Relaxed structures: NbW3Mo2C3

One point defect at a time was put into NbW3Mo2C3: Mo vacancy (site 1 of 2); W vacancy (site 3 of 3); C interstitial. The perfect cell has 36 atoms. Its lattice was held, and the atoms relaxed.

A neutral Mo vacancy (site 1 of 2) in NbW3Mo2C3 (P3m1), 36-atom cell, relaxed in r2SCAN:
{"group": "P3m1", "cell": {"a": 6.142, "c": 14.033}, "sites": [["C", "1b", "1/3", "2/3", 0.1646], ["C", "1b", "1/3", "2/3", 0.4967], ["C", "1b", "1/3", "2/3", 0.8404], ["C", "3d", 0.333, 0.1665, 0.4973], ["C", "3d", 0.3336, 0.1668, 0.166], ["C", "3d", 0.3352, 0.1676, 0.8405], ["Mo", "1a", 0, 0, 0.2503], ["Mo", "3d", 0.5002, 0.0004, 0.2508], ["Mo", "3d", 0.5036, 0.0072, 0.918], ["Nb", "1c", "2/3", "1/3", 0.744], ["Nb", "3d", 0.1643, 0.3286, 0.7525], ["W", "1a", 0, 0, 0.5799], ["W", "1c", "2/3", "1/3", 0.0822], ["W", "1c", "2/3", "1/3", 0.4119], ["W", "3d", 0.0008, 0.5004, 0.5795], ["W", "3d", 0.1666, 0.3332, 0.4124], ["W", "3d", 0.1689, 0.3379, 0.0862]]}

A neutral Mo vacancy (site 1 of 2) in NbW3Mo2C3 (P3m1), 36-atom cell, relaxed in PBEsol:
{"group": "P3m1", "cell": {"a": 6.107, "c": 13.974}, "sites": [["C", "1b", "1/3", "2/3", 0.1645], ["C", "1b", "1/3", "2/3", 0.4969], ["C", "1b", "1/3", "2/3", 0.8403], ["C", "3d", 0.3328, 0.1664, 0.8411], ["C", "3d", 0.3331, 0.1665, 0.4974], ["C", "3d", 0.3335, 0.1667, 0.1662], ["Mo", "1a", 0, 0, 0.2498], ["Mo", "3d", 0.5001, 0.0002, 0.2502], ["Mo", "3d", 0.5033, 0.0066, 0.918], ["Nb", "1c", "2/3", "1/3", 0.7452], ["Nb", "3d", 0.1645, 0.329, 0.7526], ["W", "1a", 0, 0, 0.5801], ["W", "1c", "2/3", "1/3", 0.0822], ["W", "1c", "2/3", "1/3", 0.4118], ["W", "3d", 0.0008, 0.5004, 0.5799], ["W", "3d", 0.1667, 0.3333, 0.4124], ["W", "3d", 0.1686, 0.3372, 0.0853]]}

A neutral W vacancy (site 3 of 3) in NbW3Mo2C3 (P3m1), 36-atom cell, relaxed in r2SCAN:
{"group": "P3m1", "cell": {"a": 6.142, "c": 14.033}, "sites": [["C", "1c", "2/3", "1/3", 0.1661], ["C", "1c", "2/3", "1/3", 0.4968], ["C", "1c", "2/3", "1/3", 0.8389], ["C", "3d", 0.1633, 0.3266, 0.1626], ["C", "3d", 0.166, 0.3319, 0.84], ["C", "3d", 0.167, 0.3341, 0.497], ["Mo", "1b", "1/3", "2/3", 0.2525], ["Mo", "1b", "1/3", "2/3", 0.9239], ["Mo", "3d", 0.3216, 0.1608, 0.2476], ["Mo", "3d", 0.3421, 0.1711, 0.92], ["Nb", "1a", 0, 0, 0.7495], ["Nb", "3d", 0.5, 0, 0.7499], ["W", "1a", 0, 0, 0.4119], ["W", "1b", "1/3", "2/3", 0.5805], ["W", "3d", 0.0059, 0.503, 0.0879], ["W", "3d", 0.3328, 0.1664, 0.5802], ["W", "3d", 0.5, 0, 0.4133]]}

A neutral W vacancy (site 3 of 3) in NbW3Mo2C3 (P3m1), 36-atom cell, relaxed in PBEsol:
{"group": "P3m1", "cell": {"a": 6.107, "c": 13.974}, "sites": [["C", "1c", "2/3", "1/3", 0.1667], ["C", "1c", "2/3", "1/3", 0.4969], ["C", "1c", "2/3", "1/3", 0.8393], ["C", "3d", 0.1623, 0.3246, 0.1622], ["C", "3d", 0.166, 0.3321, 0.84], ["C", "3d", 0.167, 0.334, 0.4971], ["Mo", "1b", "1/3", "2/3", 0.2515], ["Mo", "1b", "1/3", "2/3", 0.9233], ["Mo", "3d", 0.3226, 0.1613, 0.2475], ["Mo", "3d", 0.3411, 0.1705, 0.9202], ["Nb", "1a", 0, 0, 0.75], ["Nb", "3d", 0.5001, 0.0001, 0.7503], ["W", "1a", 0, 0, 0.4119], ["W", "1b", "1/3", "2/3", 0.5807], ["W", "3d", 0.0054, 0.5027, 0.0875], ["W", "3d", 0.3329, 0.1664, 0.5804], ["W", "3d", 0.5, 0, 0.4131]]}

A neutral C interstitial in NbW3Mo2C3 (P3m1), 36-atom cell, relaxed in r2SCAN:
{"group": "P3m1", "cell": {"a": 6.142, "c": 14.033}, "sites": [["C", "1a", 0, 0, 0.1667], ["C", "1a", 0, 0, 0.4857], ["C", "1a", 0, 0, 0.6586], ["C", "1a", 0, 0, 0.848], ["C", "3d", 0.0054, 0.5027, 0.4956], ["C", "3d", 0.5001, 0.0001, 0.167], ["C", "3d", 0.5007, 0.0015, 0.84], ["Mo", "1c", "2/3", "1/3", 0.2501], ["Mo", "1c", "2/3", "1/3", 0.9238], ["Mo", "3d", 0.1662, 0.3325, 0.2499], ["Mo", "3d", 0.168, 0.336, 0.9229], ["Nb", "1b", "1/3", "2/3", 0.7508], ["Nb", "3d", 0.3311, 0.1655, 0.7514], ["W", "1b", "1/3", "2/3", 0.0852], ["W", "1b", "1/3", "2/3", 0.4071], ["W", "1c", "2/3", "1/3", 0.5767], ["W", "3d", 0.1698, 0.3395, 0.5794], ["W", "3d", 0.3323, 0.1661, 0.0855], ["W", "3d", 0.3364, 0.1682, 0.4124]]}

A neutral C interstitial in NbW3Mo2C3 (P3m1), 36-atom cell, relaxed in PBEsol:
{"group": "P3m1", "cell": {"a": 6.107, "c": 13.974}, "sites": [["C", "1a", 0, 0, 0.1669], ["C", "1a", 0, 0, 0.4873], ["C", "1a", 0, 0, 0.6596], ["C", "1a", 0, 0, 0.8475], ["C", "3d", 0.0043, 0.5021, 0.4954], ["C", "3d", 0.5001, 0.0001, 0.1671], ["C", "3d", 0.5005, 0.0009, 0.8401], ["Mo", "1c", "2/3", "1/3", 0.2498], ["Mo", "1c", "2/3", "1/3", 0.9234], ["Mo", "3d", 0.1663, 0.3326, 0.2496], ["Mo", "3d", 0.168, 0.3361, 0.9227], ["Nb", "1b", "1/3", "2/3", 0.7512], ["Nb", "3d", 0.3312, 0.1656, 0.7518], ["W", "1b", "1/3", "2/3", 0.0849], ["W", "1b", "1/3", "2/3", 0.4074], ["W", "1c", "2/3", "1/3", 0.5773], ["W", "3d", 0.1695, 0.3389, 0.5794], ["W", "3d", 0.3325, 0.1662, 0.0851], ["W", "3d", 0.3362, 0.1681, 0.412]]}
